Relaxed structures: Pb4SnS3Se2

In Pb4SnS3Se2, one Se atom in 6 (next to 6 Pb) was replaced by P, Cl or Bi. All runs used one cell of 30 atoms, in which the atoms and the lattice relaxed.

Pb4SnS3Se2 (Cm), relaxed in r2SCAN (our DFT code):
{"group": "Cm", "cell": {"a": 14.144, "b": 4.261, "c": 10.477, "beta": 119.19}, "sites": [["Pb", "2a", 0.206, 0, 0.8022], ["Pb", "2a", 0.3108, 0.5, 0.2074], ["Pb", "2a", 0.4058, 0, 0.6005], ["Pb", "2a", 0.4978, 0.5, 0.0071], ["S", "2a", 0.2894, 0.5, 0.6801], ["S", "2a", 0.3924, 0, 0.0906], ["S", "2a", 0.4991, 0.5, 0.4981], ["Se", "2a", 0.0982, 0.5, 0.8985], ["Se", "2a", 0.1926, 0, 0.2977], ["Sn", "2a", 0.1078, 0.5, 0.4178]]}

Pb4SnS3Se2 (Cm), relaxed in PBEsol (our DFT code):
{"group": "Cm", "cell": {"a": 13.95, "b": 4.209, "c": 10.322, "beta": 119.51}, "sites": [["Pb", "2a", 0.2048, 0, 0.7973], ["Pb", "2a", 0.3067, 0.5, 0.2048], ["Pb", "2a", 0.4019, 0, 0.5985], ["Pb", "2a", 0.4929, 0.5, 0.9987], ["S", "2a", 0.0036, 0, 0.5024], ["S", "2a", 0.295, 0.5, 0.687], ["S", "2a", 0.4006, 0, 0.1031], ["Se", "2a", 0.1018, 0.5, 0.9021], ["Se", "2a", 0.1936, 0, 0.2993], ["Sn", "2a", 0.099, 0.5, 0.4068]]}

Pb4SnS3Se2 (Cm), relaxed in LDA (CP2K):
{"group": "Cm", "cell": {"a": 13.748, "b": 4.149, "c": 10.173, "beta": 119.52}, "sites": [["Pb", "2a", 0.2056, 0, 0.7994], ["Pb", "2a", 0.3067, 0.5, 0.2048], ["Pb", "2a", 0.4022, 0, 0.5996], ["Pb", "2a", 0.4937, 0.5, 0.9993], ["S", "2a", 0.0024, 0, 0.5017], ["S", "2a", 0.2949, 0.5, 0.6871], ["S", "2a", 0.3997, 0, 0.101], ["Se", "2a", 0.1013, 0.5, 0.9012], ["Se", "2a", 0.1939, 0, 0.2981], ["Sn", "2a", 0.0996, 0.5, 0.4078]]}

P substituting for Se (next to 6 Pb) in Pb4SnS3Se2 (Cm), 1 in 6, relaxed in r2SCAN (our DFT code):
30
Lattice="7.0566 -6.3476 0.0015 7.0566 6.3476 0.0015 -5.1303 0 9.0298" pbc="T T T"
Pb 7.042 -2.017 0.07
Pb 7.042 2.017 0.07
Se 5.14 -4.237 0.887
P 5.137 0 0.902
Se 5.14 4.237 0.887
Pb 3.213 -2.033 1.757
Pb 3.213 2.033 1.757
Pb 10.172 0 1.868
S 8.34 -2.085 2.877
S 1.329 0 2.854
S 8.34 2.085 2.877
Pb 6.313 0 3.524
Pb 6.364 -4.242 3.632
Pb 6.364 4.242 3.632
S 4.445 -2.173 4.502
S 11.506 0 4.492
S 4.445 2.173 4.502
Sn 2.587 -4.248 5.329
Sn 2.56 0 5.328
Sn 2.587 4.248 5.329
Se 0.778 -2.134 6.317
Se 7.806 0 6.326
Se 0.778 2.134 6.317
Pb 5.658 -2.11 7.183
Pb 5.658 2.11 7.183
Pb -1.296 0 7.329
S 3.907 -4.259 8.081
S 3.875 0 8.107
S 3.907 4.259 8.081
Pb -5.039 0 8.98

P substituting for Se (next to 6 Pb) in Pb4SnS3Se2 (Cm), 1 in 6, relaxed in PBEsol (our DFT code):
30
Lattice="6.9715 -6.2697 0.0013 6.9715 6.2697 0.0013 -5.0686 0 8.9073" pbc="T T T"
Pb 6.979 -2.001 0.091
Pb 6.979 2.001 0.091
Se 5.056 -4.192 0.869
P 5.058 0 0.885
Se 5.056 4.192 0.869
Pb 3.167 -2.01 1.747
Pb 3.167 2.01 1.747
Pb 10.046 0 1.849
S 8.224 -2.082 2.801
S 1.271 0 2.783
S 8.224 2.082 2.801
Pb 6.259 0 3.479
Pb 6.319 -4.186 3.585
Pb 6.319 4.186 3.585
S 4.373 -2.114 4.434
S 11.351 0 4.436
S 4.373 2.114 4.434
Sn 2.596 -4.197 5.303
Sn 2.585 0 5.301
Sn 2.596 4.197 5.303
Se 0.743 -2.105 6.234
Se 7.695 0 6.224
Se 0.743 2.105 6.234
Pb 5.63 -2.087 7.083
Pb 5.63 2.087 7.083
Pb -1.258 0 7.223
S 3.816 -4.186 7.94
S 3.816 4.186 7.94
S 3.797 0 7.95
Pb -4.963 0 8.89

P substituting for Se (next to 6 Pb) in Pb4SnS3Se2 (Cm), 1 in 6, relaxed in HSE06 (our DFT code):
30
Lattice="6.9762 -6.3623 -0.0113 6.9762 6.3623 -0.0113 -5.0882 0 9.0961" pbc="T T T"
Pb 6.977 -2.021 0.032
Pb 6.977 2.021 0.032
Se 5.073 -4.237 0.901
P 5.082 0 0.904
Se 5.073 4.237 0.901
Pb 3.185 -2.034 1.733
Pb 3.185 2.034 1.733
Pb 10.077 0 1.846
S 8.23 -2.084 2.886
S 1.294 0 2.894
S 8.23 2.084 2.886
Pb 6.269 0 3.522
Pb 6.3 -4.254 3.644
Pb 6.3 4.254 3.644
S 4.36 -2.174 4.544
S 11.364 0 4.508
S 4.36 2.174 4.544
Sn 2.557 -4.249 5.331
Sn 2.532 0 5.327
Sn 2.557 4.249 5.331
Se 0.74 -2.14 6.368
Se 7.67 0 6.37
Se 0.74 2.14 6.368
Pb 5.59 -2.113 7.207
Pb 5.59 2.113 7.207
Pb -1.298 0 7.376
S 3.842 -4.278 8.158
S 3.813 0 8.188
S 3.842 4.278 8.158
Pb -5.002 0 9.015

P substituting for Se (next to 6 Pb) in Pb4SnS3Se2 (Cm), 1 in 6, relaxed in LDA (CP2K):
30
Lattice="6.8743 -6.1817 0.002 6.8743 6.1817 0.002 -4.997 0 8.7749" pbc="T T T"
Pb 6.871 -1.972 0.088
Pb 6.871 1.972 0.088
Se 4.986 -4.131 0.857
P 4.988 0 0.872
Se 4.986 4.131 0.857
Pb 3.128 -1.982 1.723
Pb 3.128 1.982 1.723
Pb 9.913 0 1.82
S 8.111 -2.054 2.74
S 1.253 0 2.729
S 8.111 2.054 2.74
Pb 6.183 0 3.421
Pb 6.234 -4.128 3.529
Pb 6.234 4.128 3.529
S 4.328 -2.08 4.366
S 11.21 0 4.363
S 4.328 2.08 4.366
Sn 2.558 -4.133 5.229
Sn 2.551 0 5.224
Sn 2.558 4.133 5.229
Se 0.72 -2.073 6.143
Se 7.577 0 6.139
Se 0.72 2.073 6.143
Pb 5.552 -2.057 6.988
Pb 5.552 2.057 6.988
Pb -1.25 0 7.124
S 3.764 -4.127 7.838
S 3.749 0 7.841
S 3.764 4.127 7.838
Pb -4.904 0 8.76

Cl substituting for Se (next to 6 Pb) in Pb4SnS3Se2 (Cm), 1 in 6, relaxed in r2SCAN (our DFT code):
30
Lattice="7.0302 -6.3948 -0.0367 7.0302 6.3948 -0.0367 -5.1599 0 9.2299" pbc="T T T"
Pb 0.077 0 0.02
Se 5.108 -4.267 0.894
Cl 5.091 0 0.875
Se 5.108 4.267 0.894
Pb 10.154 0 1.728
Pb 3.062 -2.188 1.887
Pb 3.062 2.188 1.887
S 8.364 -2.189 2.874
S 1.273 0 2.897
S 8.364 2.189 2.874
Pb 6.318 -4.252 3.646
Pb 6.318 4.252 3.646
Pb 6.317 0 3.747
S 4.458 -2.076 4.568
S 11.453 0 4.58
S 4.458 2.076 4.568
Sn 2.532 -4.265 5.381
Sn 2.546 0 5.377
Sn 2.532 4.265 5.381
Se 7.733 0 6.35
Se 0.669 -2.119 6.46
Se 0.669 2.119 6.46
Pb -1.428 0 7.21
Pb 5.623 -2.142 7.291
Pb 5.623 2.142 7.291
S 3.8 -4.222 8.331
S 3.83 0 8.307
S 3.8 4.222 8.331
Pb 2.006 -2.193 9.104
Pb 2.006 2.193 9.104

Cl substituting for Se (next to 6 Pb) in Pb4SnS3Se2 (Cm), 1 in 6, relaxed in PBEsol (our DFT code):
30
Lattice="6.9458 -6.3123 -0.0392 6.9458 6.3123 -0.0392 -5.1019 0 9.0825" pbc="T T T"
Pb 0.083 0 0.064
Cl 5.025 0 0.842
Se 5.028 -4.199 0.858
Se 5.028 4.199 0.858
Pb 10.017 0 1.737
Pb 3.018 -2.153 1.874
Pb 3.018 2.153 1.874
S 8.223 -2.135 2.773
S 1.233 0 2.812
S 8.223 2.135 2.773
Pb 6.257 -4.206 3.596
Pb 6.257 4.206 3.596
Pb 6.278 0 3.673
S 4.369 -2.077 4.475
S 11.303 0 4.475
S 4.369 2.077 4.475
Sn 2.545 -4.192 5.367
Sn 2.555 0 5.374
Sn 2.545 4.192 5.367
Se 0.668 -2.091 6.341
Se 7.626 0 6.258
Se 0.668 2.091 6.341
Pb -1.4 0 7.113
Pb 5.584 -2.107 7.174
Pb 5.584 2.107 7.174
S 3.728 -4.19 8.108
S 3.753 0 8.095
S 3.728 4.19 8.108
Pb 1.988 -2.163 9.013
Pb 1.988 2.163 9.013

Cl substituting for Se (next to 6 Pb) in Pb4SnS3Se2 (Cm), 1 in 6, relaxed in HSE06 (our DFT code):
30
Lattice="7.0881 -6.3821 -0.0036 7.0881 6.3821 -0.0036 -5.1595 0 9.1437" pbc="T T T"
Pb 0.076 0 0.017
Se 5.156 -4.268 0.913
Cl 5.139 0 0.899
Se 5.156 4.268 0.913
Pb 10.25 0 1.758
Pb 3.095 -2.188 1.889
Pb 3.095 2.188 1.889
S 8.449 -2.195 2.891
S 1.299 0 2.884
S 8.449 2.195 2.891
Pb 6.391 -4.245 3.65
Pb 6.391 4.245 3.65
Pb 6.379 0 3.763
S 4.522 -2.068 4.561
S -2.601 0 4.62
S 4.522 2.068 4.561
Sn 2.59 0 5.35
Sn 2.573 -4.256 5.35
Sn 2.573 4.256 5.35
Se 7.828 0 6.342
Se 0.7 -2.117 6.421
Se 0.7 2.117 6.421
Pb -1.402 0 7.147
Pb 5.701 -2.136 7.268
Pb 5.701 2.136 7.268
S 3.869 -4.203 8.296
S 3.898 0 8.28
S 3.869 4.203 8.296
Pb 2.063 -2.193 9.043
Pb 2.063 2.193 9.043

Cl substituting for Se (next to 6 Pb) in Pb4SnS3Se2 (Cm), 1 in 6, relaxed in LDA (CP2K):
30
Lattice="6.8452 -6.2222 -0.0402 6.8452 6.2222 -0.0402 -5.0301 0 8.9558" pbc="T T T"
Pb 0.077 0 0.063
Se 4.954 -4.141 0.847
Cl 4.948 0 0.831
Se 4.954 4.141 0.847
Pb 9.876 0 1.703
Pb 2.979 -2.12 1.835
Pb 2.979 2.12 1.835
S 8.105 -2.108 2.723
S 8.105 2.108 2.723
S 1.213 0 2.762
Pb 6.172 -4.141 3.537
Pb 6.172 4.141 3.537
Pb 6.188 0 3.612
S 4.316 -2.047 4.409
S 11.152 0 4.414
S 4.316 2.047 4.409
Sn 2.51 -4.136 5.293
Sn 2.517 0 5.295
Sn 2.51 4.136 5.293
Se 7.498 0 6.171
Se 0.643 -2.061 6.258
Se 0.643 2.061 6.258
Pb -1.371 0 7.02
Pb 5.505 -2.08 7.078
Pb 5.505 2.08 7.078
S 3.665 -4.124 8.003
S 3.697 0 7.994
S 3.665 4.124 8.003
Pb 1.948 -2.126 8.89
Pb 1.948 2.126 8.89

Bi substituting for Se (next to 6 Pb) in Pb4SnS3Se2 (Cm), 1 in 6, relaxed in r2SCAN (our DFT code):
30
Lattice="7.0582 -6.453 -0.0399 7.0582 6.453 -0.0399 -5.1847 0 9.1876" pbc="T T T"
Se 5.116 -4.282 0.871
Bi 5.135 0 0.895
Se 5.116 4.282 0.871
Pb 3.104 -2.185 1.819
Pb 10.198 0 1.799
Pb 3.104 2.185 1.819
S 8.312 -2.04 2.916
S 1.295 0 2.929
S 8.312 2.04 2.916
Pb 6.321 -4.315 3.627
Pb 6.321 4.315 3.627
Pb 6.54 0 3.691
S -2.526 0 4.529
S 4.328 -2.32 4.56
S 4.328 2.32 4.56
Sn 2.502 0 5.332
Sn 2.582 -4.227 5.397
Sn 2.582 4.227 5.397
Se 0.767 -2.179 6.382
Se 0.767 2.179 6.382
Se 7.631 0 6.5
Pb -1.485 0 7.233
Pb 5.646 -2.121 7.267
Pb 5.646 2.121 7.267
S 3.832 -4.409 8.13
S 3.832 4.409 8.13
S 3.866 0 8.272
Pb 1.997 -2.177 9.112
Pb -5.079 0 9.135
Pb 1.997 2.177 9.112

Bi substituting for Se (next to 6 Pb) in Pb4SnS3Se2 (Cm), 1 in 6, relaxed in PBEsol (our DFT code):
30
Lattice="6.9887 -6.3316 -0.0148 6.9887 6.3316 -0.0148 -5.1019 0 9.0162" pbc="T T T"
Pb 7.132 -2.159 0.003
Pb 0.114 0 0.026
Pb 7.132 2.159 0.003
Bi 5.069 0 0.846
Se 5.068 -4.233 0.867
Se 5.068 4.233 0.867
Pb 10.065 0 1.816
Pb 3.064 -2.15 1.86
Pb 3.064 2.15 1.86
S 8.208 -2.052 2.844
S 1.255 0 2.824
S 8.208 2.052 2.844
Pb 6.308 -4.217 3.603
Pb 6.308 4.217 3.603
Pb 6.345 0 3.669
S 11.381 0 4.376
S 4.349 -2.163 4.488
S 4.349 2.163 4.488
Sn 2.577 -4.209 5.36
Sn 2.578 0 5.361
Sn 2.577 4.209 5.36
Se 0.748 -2.131 6.289
Se 0.748 2.131 6.289
Se 7.696 0 6.351
Pb -1.398 0 7.083
Pb 5.648 -2.115 7.162
Pb 5.648 2.115 7.162
S 3.833 -4.274 7.978
S 3.811 0 8.014
S 3.833 4.274 7.978

Bi substituting for Se (next to 6 Pb) in Pb4SnS3Se2 (Cm), 1 in 6, relaxed in HSE06 (our DFT code):
30
Lattice="7.072 -6.4333 -0.0402 7.072 6.4333 -0.0402 -5.1951 0 9.1861" pbc="T T T"
Se 5.122 -4.263 0.88
Bi 5.149 0 0.902
Se 5.122 4.263 0.88
Pb 3.115 -2.184 1.808
Pb 10.241 0 1.771
Pb 3.115 2.184 1.808
S 8.351 -2.043 2.909
S 1.29 0 2.924
S 8.351 2.043 2.909
Pb 6.329 -4.316 3.629
Pb 6.329 4.316 3.629
Pb 6.612 0 3.659
S -2.51 0 4.541
S 4.339 -2.313 4.576
S 4.339 2.313 4.576
Sn 2.5 0 5.315
Sn 2.589 -4.198 5.382
Sn 2.589 4.198 5.382
Se 0.746 -2.167 6.39
Se 0.746 2.167 6.39
Se 7.615 0 6.496
Pb 5.659 -2.111 7.253
Pb -1.52 0 7.252
Pb 5.659 2.111 7.253
S 3.831 -4.395 8.174
S 3.831 4.395 8.174
S 3.861 0 8.287
Pb 2.002 -2.174 9.081
Pb -5.11 0 9.13
Pb 2.002 2.174 9.081

Bi substituting for Se (next to 6 Pb) in Pb4SnS3Se2 (Cm), 1 in 6, relaxed in LDA (CP2K):
30
Lattice="6.8906 -6.2424 -0.0117 6.8906 6.2424 -0.0117 -5.0265 0 8.8829" pbc="T T T"
Pb 7.011 -2.12 0.01
Pb 0.101 0 0.026
Pb 7.011 2.12 0.01
Bi 4.997 0 0.846
Se 4.997 -4.174 0.856
Se 4.997 4.174 0.856
Pb 3.031 -2.113 1.828
Pb 9.931 0 1.798
Pb 3.031 2.113 1.828
S 8.091 -2.023 2.785
S 1.238 0 2.765
S 8.091 2.023 2.785
Pb 6.226 -4.16 3.551
Pb 6.266 0 3.607
Pb 6.226 4.16 3.551
S 11.235 0 4.314
S 4.304 -2.13 4.419
S 4.304 2.13 4.419
Sn 2.545 -4.152 5.288
Sn 2.548 0 5.289
Sn 2.545 4.152 5.288
Se 0.726 -2.103 6.195
Se 0.726 2.103 6.195
Se 7.578 0 6.263
Pb -1.371 0 7.007
Pb 5.573 -2.083 7.069
Pb 5.573 2.083 7.069
S 3.782 -4.213 7.873
S 3.759 0 7.904
S 3.782 4.213 7.873
